Relaxed structures: CdF2

One point defect at a time was put into CdF2: F vacancy; Cd vacancy. The perfect cell has 24 atoms. Its lattice was held, and the atoms relaxed.

A neutral F vacancy in CdF2 (Fm-3m), 24-atom cell, relaxed in PBE (VASP):
{"group": "F-43m", "cell": {"a": 10.983}, "sites": [["Cd", "16e", 0.126, 0.126, 0.626], ["Cd", "16e", 0.1286, 0.1286, 0.1286], ["F", "4b", 0, 0, 0.5], ["F", "4c", 0.25, 0.25, 0.25], ["F", "4d", 0.25, 0.25, 0.75], ["F", "24f", 0, 0, 0.2334], ["F", "24g", 0.0006, 0.25, 0.75]]}
